Relaxed structures: CsMnVCl6

One point defect at a time was put into CsMnVCl6: Cs interstitial; O interstitial; H interstitial. The perfect cell has 27 atoms. Its lattice was held, and the atoms relaxed.

CsMnVCl6 (P312), spin-polarized, relaxed in r2SCAN+rVV10:
{"group": "P312", "cell": {"a": 6.338, "c": 7.78}, "sites": [["Cl", "6l", 0.3728, 0.0135, 0.3221], ["Cs", "1a", 0, 0, 0], ["Mn", "1d", "1/3", "2/3", 0.5], ["V", "1f", "2/3", "1/3", 0.5]]}

A neutral Cs interstitial in CsMnVCl6 (P312), 27-atom cell, spin-polarized, relaxed in r2SCAN:
{"group": "R32", "cell": {"a": 11.081, "c": 23.597}, "sites": [["Cl", "18f", 0.0846, 0.2129, 0.7234], ["Cl", "18f", 0.0854, 0.2175, 0.0608], ["Cl", "18f", 0.0996, 0.2234, 0.3935], ["Cs", "3b", 0, 0, 0.5], ["Cs", "9e", 0, 0.6274, 0.5], ["Mn", "3a", 0, 0, 0], ["Mn", "6c", 0, 0, 0.3358], ["V", "9d", 0, 0.3336, 0]]}

A neutral Cs interstitial in CsMnVCl6 (P312), 27-atom cell, spin-polarized, relaxed in PBEsol:
{"group": "R32", "cell": {"a": 10.94, "c": 23.178}, "sites": [["Cl", "18f", 0.0846, 0.217, 0.0608], ["Cl", "18f", 0.0869, 0.2135, 0.7232], ["Cl", "18f", 0.1, 0.2239, 0.3933], ["Cs", "3b", 0, 0, 0.5], ["Cs", "9e", 0, 0.6276, 0.5], ["Mn", "3a", 0, 0, 0], ["Mn", "6c", 0, 0, 0.3353], ["V", "9d", 0, 0.3344, 0]]}

A neutral Cs interstitial in CsMnVCl6 (P312), 27-atom cell, spin-polarized, relaxed in r2SCAN+rVV10:
{"group": "R32", "cell": {"a": 10.977, "c": 23.34}, "sites": [["Cl", "18f", 0.0865, 0.2133, 0.7237], ["Cl", "18f", 0.0866, 0.2182, 0.0616], ["Cl", "18f", 0.1028, 0.2251, 0.3939], ["Cs", "3b", 0, 0, 0.5], ["Cs", "9e", 0, 0.6293, 0.5], ["Mn", "3a", 0, 0, 0], ["Mn", "6c", 0, 0, 0.3361], ["V", "9d", 0, 0.334, 0]]}

A neutral O interstitial in CsMnVCl6 (P312), 27-atom cell, spin-polarized, relaxed in PBEsol:
{"group": "R32", "cell": {"a": 10.94, "c": 23.178}, "sites": [["Cl", "18f", 0.0785, 0.2088, 0.3861], ["Cl", "18f", 0.0884, 0.2242, 0.7306], ["Cl", "18f", 0.0934, 0.2174, 0.057], ["Cs", "9e", 0, 0.7218, 0.5], ["Mn", "3a", 0, 0, 0], ["Mn", "6c", 0, 0, 0.3223], ["O", "3b", 0, 0, 0.5], ["V", "9d", 0, 0.3297, 0]]}

A neutral H interstitial in CsMnVCl6 (P312), 27-atom cell, spin-polarized, relaxed in r2SCAN:
28
Lattice="3.1988 -5.5405 -7.8655 -6.3977 0 -7.8655 3.1988 5.5405 -7.8655" pbc="T T T"
Cl -2.079 -3.589 -18.311
Cl 3.9 0.042 -18.143
Cs 0.07 0.521 -15.843
H 0.49 -2.586 -13.869
Cl -0.787 -2.125 -13.709
Cl 1.979 -3.611 -13.316
Cl 2.349 0.069 -13.246
Cl -3.99 0.05 -13.137
Cl -1.285 1.976 -13.071
Cl 1.995 3.475 -13.093
V -0.001 -3.794 -11.81
Mn 3.206 -1.812 -11.837
V 3.079 1.817 -11.714
V -3.267 1.877 -11.717
Mn -0.098 3.68 -11.692
Mn -3.595 -1.692 -11.467
Cl -2.015 -3.345 -10.601
Cl 1.101 -2.077 -10.525
Cl 3.986 0.061 -10.364
Cl 1.098 1.905 -10.374
Cl -2.22 3.492 -10.308
Cl -2.46 0.113 -10.241
Cl 4.074 3.428 -10.115
Cs 0.083 -0.207 -7.863
Cs 3.037 -5.361 -7.75
Cl -4.11 0.012 -5.314
Cl 2.078 3.461 -5.329
Cl 1.865 -3.394 -5.181

A neutral H interstitial in CsMnVCl6 (P312), 27-atom cell, spin-polarized, relaxed in PBEsol:
28
Lattice="3.1581 -5.47 -7.726 -6.3162 0 -7.726 3.1581 5.47 -7.726" pbc="T T T"
Cl -2.057 -3.546 -17.989
Cl 3.822 0.06 -17.809
Cs 0.091 0.415 -15.553
H 0.616 -2.648 -13.533
Cl -0.738 -2.119 -13.387
Cl 1.955 -3.576 -13.078
Cl -3.98 0.049 -12.951
Cl 2.308 0.073 -12.961
Cl -1.274 1.965 -12.886
Cl 1.949 3.454 -12.868
V -0.026 -3.728 -11.584
Mn 3.21 -1.743 -11.557
V -3.22 1.845 -11.549
V 3.025 1.828 -11.51
Mn -0.114 3.624 -11.483
Mn -3.543 -1.679 -11.337
Cl -2.007 -3.295 -10.389
Cl 1.099 -2.062 -10.336
Cl 1.065 1.902 -10.178
Cl -2.197 3.462 -10.151
Cl -2.406 0.102 -10.129
Cl 3.928 0.098 -10.13
Cl 4.011 3.44 -9.996
Cs 0.052 -0.217 -7.753
Cs 3.017 -5.298 -7.619
Cl -4.071 0.018 -5.195
Cl 2.014 3.431 -5.244
Cl 1.844 -3.377 -5.109

A neutral H interstitial in CsMnVCl6 (P312), 27-atom cell, spin-polarized, relaxed in r2SCAN+rVV10:
28
Lattice="3.1688 -5.4885 -7.7799 -6.3376 0 -7.7799 3.1688 5.4885 -7.7799" pbc="T T T"
Cl 0.931 -1.979 -17.92
Cl 3.885 0.088 -17.928
Cl -2.278 3.376 -17.726
Cs 0.025 0.582 -15.654
H 0.446 -2.578 -13.834
Cl -0.832 -2.138 -13.655
Cl 1.965 -3.582 -13.242
Cl 2.321 0.089 -13.136
Cl -3.9 0.033 -13.016
Cl 1.987 3.478 -12.899
Cl -1.216 1.908 -12.846
Mn 3.175 -1.798 -11.761
V 0 -3.75 -11.732
V 3.054 1.799 -11.559
V -3.219 1.862 -11.56
Mn -0.099 3.658 -11.49
Mn -3.554 -1.673 -11.335
Cl -1.993 -3.329 -10.495
Cl 1.054 -1.995 -10.486
Cl 4.222 -3.584 -10.366
Cl 3.957 0.03 -10.243
Cl 1.091 1.885 -10.186
Cl -2.472 0.125 -10.048
Cs 0.12 -0.283 -7.756
Cs 3.025 -5.281 -7.669
Cl -4.079 -0.024 -5.272
Cl 2.099 3.421 -5.297
Cl 1.854 -3.375 -5.129
